Relaxed structures: Kr

Hydrostatic pressure was applied to Kr. The atoms and the lattice relaxed at each pressure.

Kr (Pm-3n), relaxed in rVV10 (our DFT code):
{"group": "Pm-3n", "cell": {"a": 7.102}, "sites": [["Kr", "2a", 0, 0, 0], ["Kr", "6c", 0, 0.5, 0.25]]}

Kr (Pm-3n), relaxed in optPBE-vdW (VASP):
{"group": "Pm-3n", "cell": {"a": 7.311}, "sites": [["Kr", "2a", 0, 0, 0], ["Kr", "6c", 0, 0.5, 0.25]]}

Kr (Pm-3n), at 1.5 GPa, relaxed in HSE06+D3 (VASP):
{"group": "Pm-3n", "cell": {"a": 6.907}, "sites": [["Kr", "2a", 0, 0, 0], ["Kr", "6c", 0, 0.5, 0.25]]}

Kr (Pm-3n), at 1.5 GPa, relaxed in rVV10 (our DFT code):
{"group": "Pm-3n", "cell": {"a": 6.687}, "sites": [["Kr", "2a", 0, 0, 0], ["Kr", "6c", 0, 0.5, 0.25]]}

Kr (Pm-3n), at 1.5 GPa, relaxed in r2SCAN+D3(BJ) (our DFT code):
{"group": "Pm-3n", "cell": {"a": 6.761}, "sites": [["Kr", "2a", 0, 0, 0], ["Kr", "6c", 0, 0.5, 0.25]]}

Kr (Pm-3n), at 1.5 GPa, relaxed in LDA (GPAW):
{"group": "Pm-3n", "cell": {"a": 6.503}, "sites": [["Kr", "2a", 0, 0, 0], ["Kr", "6c", 0, 0.5, 0.25]]}

Kr (Pm-3n), at 1.5 GPa, relaxed in optPBE-vdW (VASP):
{"group": "Pm-3n", "cell": {"a": 6.826}, "sites": [["Kr", "2a", 0, 0, 0], ["Kr", "6c", 0, 0.5, 0.25]]}

Kr (Pm-3n), at 3 GPa, relaxed in HSE06+D3 (VASP):
{"group": "Pm-3n", "cell": {"a": 6.634}, "sites": [["Kr", "2a", 0, 0, 0], ["Kr", "6c", 0, 0.5, 0.25]]}

Kr (Pm-3n), at 3 GPa, relaxed in rVV10 (our DFT code):
{"group": "Pm-3n", "cell": {"a": 6.492}, "sites": [["Kr", "2a", 0, 0, 0], ["Kr", "6c", 0, 0.5, 0.25]]}

Kr (Pm-3n), at 3 GPa, relaxed in r2SCAN+D3(BJ) (our DFT code):
{"group": "Pm-3n", "cell": {"a": 6.535}, "sites": [["Kr", "2a", 0, 0, 0], ["Kr", "6c", 0, 0.5, 0.25]]}

Kr (Pm-3n), at 3 GPa, relaxed in LDA (GPAW):
{"group": "Pm-3n", "cell": {"a": 6.328}, "sites": [["Kr", "2a", 0, 0, 0], ["Kr", "6c", 0, 0.5, 0.25]]}

Kr (Pm-3n), at 3 GPa, relaxed in optPBE-vdW (VASP):
{"group": "Pm-3n", "cell": {"a": 6.599}, "sites": [["Kr", "2a", 0, 0, 0], ["Kr", "6c", 0, 0.5, 0.25]]}

Kr (Pm-3n), at 6 GPa, relaxed in HSE06+D3 (VASP):
{"group": "Pm-3n", "cell": {"a": 6.333}, "sites": [["Kr", "2a", 0, 0, 0], ["Kr", "6c", 0, 0.5, 0.25]]}

Kr (Pm-3n), at 6 GPa, relaxed in rVV10 (our DFT code):
{"group": "Pm-3n", "cell": {"a": 6.259}, "sites": [["Kr", "2a", 0, 0, 0], ["Kr", "6c", 0, 0.5, 0.25]]}

Kr (Pm-3n), at 6 GPa, relaxed in r2SCAN+D3(BJ) (our DFT code):
{"group": "Pm-3n", "cell": {"a": 6.277}, "sites": [["Kr", "2a", 0, 0, 0], ["Kr", "6c", 0, 0.5, 0.25]]}

Kr (Pm-3n), at 6 GPa, relaxed in LDA (GPAW):
{"group": "Pm-3n", "cell": {"a": 6.115}, "sites": [["Kr", "2a", 0, 0, 0], ["Kr", "6c", 0, 0.5, 0.25]]}

Kr (Pm-3n), at 6 GPa, relaxed in optPBE-vdW (VASP):
{"group": "Pm-3n", "cell": {"a": 6.333}, "sites": [["Kr", "2a", 0, 0, 0], ["Kr", "6c", 0, 0.5, 0.25]]}
